Relaxed structures: Pd8Sn3

A uniaxial stress strained Pd8Sn3 along [100]. Positive strain is tensile. Indices refer to the conventional cell of the ordered crystal (C2/m). On the tetragonal axes of the simpler crystal in which Pd and Sn aren't told apart, [100] is of the type <112>. The atoms and the rest of the lattice relaxed, so that the only stress is the imposed one.

Pd8Sn3 (C2/m), relaxed in r2SCAN:
{"group": "C2/m", "cell": {"a": 8.612, "b": 4.042, "c": 10.767, "beta": 107.48}, "sites": [["Pd", "4i", 0.0477, 0.5, 0.819], ["Pd", "4i", 0.1302, 0.5, 0.4489], ["Pd", "4i", 0.1803, 0, 0.2713], ["Pd", "4i", 0.2214, 0.5, 0.0857], ["Sn", "2a", 0, 0, 0], ["Sn", "4i", 0.1022, 0, 0.6484]]}

Pd8Sn3 (C2/m), relaxed in r2SCAN+D3(BJ)-ATM:
{"group": "C2/m", "cell": {"a": 8.586, "b": 4.032, "c": 10.715, "beta": 107.48}, "sites": [["Pd", "4i", 0.0477, 0.5, 0.819], ["Pd", "4i", 0.1304, 0.5, 0.4492], ["Pd", "4i", 0.1801, 0, 0.2713], ["Pd", "4i", 0.2217, 0.5, 0.0859], ["Sn", "2a", 0, 0, 0], ["Sn", "4i", 0.1021, 0, 0.648]]}

Pd8Sn3 (C2/m), +1.5% uniaxial strain along [100], relaxed in r2SCAN:
{"group": "C2/m", "cell": {"a": 8.742, "b": 4.0, "c": 10.715, "beta": 107.15}, "sites": [["Pd", "4i", 0.0487, 0.5, 0.8183], ["Pd", "4i", 0.1299, 0.5, 0.4502], ["Pd", "4i", 0.1793, 0, 0.2714], ["Pd", "4i", 0.2201, 0.5, 0.0857], ["Sn", "2a", 0, 0, 0], ["Sn", "4i", 0.1035, 0, 0.6479]]}

Pd8Sn3 (C2/m), +1.5% uniaxial strain along [100], relaxed in PBEsol:
{"group": "C2/m", "cell": {"a": 8.701, "b": 3.976, "c": 10.598, "beta": 106.97}, "sites": [["Pd", "4i", 0.0485, 0.5, 0.8182], ["Pd", "4i", 0.1307, 0.5, 0.4505], ["Pd", "4i", 0.1789, 0, 0.2711], ["Pd", "4i", 0.2206, 0.5, 0.0859], ["Sn", "2a", 0, 0, 0], ["Sn", "4i", 0.1033, 0, 0.6478]]}

Pd8Sn3 (C2/m), +1.5% uniaxial strain along [100], relaxed in r2SCAN+D3(BJ)-ATM:
{"group": "C2/m", "cell": {"a": 8.715, "b": 3.989, "c": 10.669, "beta": 107.18}, "sites": [["Pd", "4i", 0.0486, 0.5, 0.8184], ["Pd", "4i", 0.1301, 0.5, 0.4504], ["Pd", "4i", 0.1792, 0, 0.2714], ["Pd", "4i", 0.2204, 0.5, 0.0859], ["Sn", "2a", 0, 0, 0], ["Sn", "4i", 0.1033, 0, 0.6476]]}

Pd8Sn3 (C2/m), +1.5% uniaxial strain along [100], relaxed in HSE06:
{"group": "C2/m", "cell": {"a": 8.584, "b": 4.033, "c": 10.838, "beta": 108.0}, "sites": [["Pd", "4i", 0.0469, 0.5, 0.8192], ["Pd", "4i", 0.1294, 0.5, 0.4483], ["Pd", "4i", 0.1823, 0, 0.2719], ["Pd", "4i", 0.221, 0.5, 0.0852], ["Sn", "2a", 0, 0, 0], ["Sn", "4i", 0.1016, 0, 0.6494]]}

Pd8Sn3 (C2/m), +3% uniaxial strain along [100], relaxed in r2SCAN:
{"group": "C2/m", "cell": {"a": 8.872, "b": 3.963, "c": 10.674, "beta": 107.05}, "sites": [["Pd", "4i", 0.0497, 0.5, 0.8174], ["Pd", "4i", 0.1295, 0.5, 0.4516], ["Pd", "4i", 0.1783, 0, 0.2715], ["Pd", "4i", 0.2186, 0.5, 0.0856], ["Sn", "2a", 0, 0, 0], ["Sn", "4i", 0.1049, 0, 0.6476]]}

Pd8Sn3 (C2/m), +3% uniaxial strain along [100], relaxed in PBEsol:
{"group": "C2/m", "cell": {"a": 8.83, "b": 3.938, "c": 10.561, "beta": 106.87}, "sites": [["Pd", "4i", 0.0495, 0.5, 0.8174], ["Pd", "4i", 0.1302, 0.5, 0.4518], ["Pd", "4i", 0.1779, 0, 0.2713], ["Pd", "4i", 0.2192, 0.5, 0.0857], ["Sn", "2a", 0, 0, 0], ["Sn", "4i", 0.1047, 0, 0.6474]]}

Pd8Sn3 (C2/m), +3% uniaxial strain along [100], relaxed in r2SCAN+D3(BJ)-ATM:
{"group": "C2/m", "cell": {"a": 8.844, "b": 3.952, "c": 10.628, "beta": 107.05}, "sites": [["Pd", "4i", 0.0497, 0.5, 0.8175], ["Pd", "4i", 0.1297, 0.5, 0.4518], ["Pd", "4i", 0.1782, 0, 0.2715], ["Pd", "4i", 0.219, 0.5, 0.0857], ["Sn", "2a", 0, 0, 0], ["Sn", "4i", 0.1047, 0, 0.6473]]}

Pd8Sn3 (C2/m), +3% uniaxial strain along [100], relaxed in HSE06:
{"group": "C2/m", "cell": {"a": 8.71, "b": 3.989, "c": 10.78, "beta": 107.53}, "sites": [["Pd", "4i", 0.048, 0.5, 0.8185], ["Pd", "4i", 0.1291, 0.5, 0.4496], ["Pd", "4i", 0.181, 0, 0.2718], ["Pd", "4i", 0.2197, 0.5, 0.0853], ["Sn", "2a", 0, 0, 0], ["Sn", "4i", 0.103, 0, 0.6487]]}

Pd8Sn3 (C2/m), +4.5% uniaxial strain along [100], relaxed in r2SCAN:
{"group": "C2/m", "cell": {"a": 9.001, "b": 3.927, "c": 10.639, "beta": 107.05}, "sites": [["Pd", "4i", 0.0509, 0.5, 0.8165], ["Pd", "4i", 0.129, 0.5, 0.4531], ["Pd", "4i", 0.1772, 0, 0.2717], ["Pd", "4i", 0.2171, 0.5, 0.0853], ["Sn", "2a", 0, 0, 0], ["Sn", "4i", 0.1064, 0, 0.6473]]}

Pd8Sn3 (C2/m), +4.5% uniaxial strain along [100], relaxed in PBEsol:
{"group": "C2/m", "cell": {"a": 8.959, "b": 3.902, "c": 10.528, "beta": 106.85}, "sites": [["Pd", "4i", 0.0505, 0.5, 0.8166], ["Pd", "4i", 0.1297, 0.5, 0.4531], ["Pd", "4i", 0.177, 0, 0.2716], ["Pd", "4i", 0.2179, 0.5, 0.0855], ["Sn", "2a", 0, 0, 0], ["Sn", "4i", 0.1061, 0, 0.6472]]}

Pd8Sn3 (C2/m), +4.5% uniaxial strain along [100], relaxed in r2SCAN+D3(BJ)-ATM:
{"group": "C2/m", "cell": {"a": 8.973, "b": 3.916, "c": 10.594, "beta": 107.03}, "sites": [["Pd", "4i", 0.0508, 0.5, 0.8167], ["Pd", "4i", 0.1292, 0.5, 0.4531], ["Pd", "4i", 0.1771, 0, 0.2717], ["Pd", "4i", 0.2175, 0.5, 0.0855], ["Sn", "2a", 0, 0, 0], ["Sn", "4i", 0.1061, 0, 0.6471]]}

Pd8Sn3 (C2/m), +4.5% uniaxial strain along [100], relaxed in HSE06:
{"group": "C2/m", "cell": {"a": 8.837, "b": 3.95, "c": 10.74, "beta": 107.35}, "sites": [["Pd", "4i", 0.0489, 0.5, 0.8178], ["Pd", "4i", 0.1287, 0.5, 0.4509], ["Pd", "4i", 0.1802, 0, 0.2719], ["Pd", "4i", 0.2183, 0.5, 0.0853], ["Sn", "2a", 0, 0, 0], ["Sn", "4i", 0.1042, 0, 0.6483]]}

Pd8Sn3 (C2/m), +4.5% uniaxial strain along [100], other dimensions held, relaxed in r2SCAN:
{"group": "C2/m", "cell": {"a": 9.001, "b": 4.041, "c": 10.811, "beta": 108.2}, "sites": [["Pd", "4i", 0.0506, 0.5, 0.8167], ["Pd", "4i", 0.1287, 0.5, 0.4514], ["Pd", "4i", 0.1779, 0, 0.2712], ["Pd", "4i", 0.2169, 0.5, 0.0847], ["Sn", "2a", 0, 0, 0], ["Sn", "4i", 0.1063, 0, 0.649]]}

Pd8Sn3 (C2/m), +4.5% uniaxial strain along [100], other dimensions held, relaxed in PBEsol:
{"group": "C2/m", "cell": {"a": 8.957, "b": 4.017, "c": 10.687, "beta": 107.98}, "sites": [["Pd", "4i", 0.0502, 0.5, 0.8168], ["Pd", "4i", 0.1295, 0.5, 0.4516], ["Pd", "4i", 0.1776, 0, 0.2709], ["Pd", "4i", 0.2178, 0.5, 0.085], ["Sn", "2a", 0, 0, 0], ["Sn", "4i", 0.106, 0, 0.6488]]}

Pd8Sn3 (C2/m), +4.5% uniaxial strain along [100], other dimensions held, relaxed in r2SCAN+D3(BJ)-ATM:
{"group": "C2/m", "cell": {"a": 8.973, "b": 4.032, "c": 10.76, "beta": 108.21}, "sites": [["Pd", "4i", 0.0505, 0.5, 0.8169], ["Pd", "4i", 0.1289, 0.5, 0.4516], ["Pd", "4i", 0.1777, 0, 0.2712], ["Pd", "4i", 0.2174, 0.5, 0.085], ["Sn", "2a", 0, 0, 0], ["Sn", "4i", 0.1061, 0, 0.6486]]}

Pd8Sn3 (C2/m), +4.5% uniaxial strain along [100], other dimensions held, relaxed in HSE06:
{"group": "C2/m", "cell": {"a": 8.84, "b": 4.084, "c": 10.947, "beta": 109.37}, "sites": [["Pd", "4i", 0.0473, 0.5, 0.8187], ["Pd", "4i", 0.1277, 0.5, 0.4485], ["Pd", "4i", 0.1833, 0, 0.2717], ["Pd", "4i", 0.2188, 0.5, 0.0848], ["Sn", "2a", 0, 0, 0], ["Sn", "4i", 0.1024, 0, 0.6509]]}
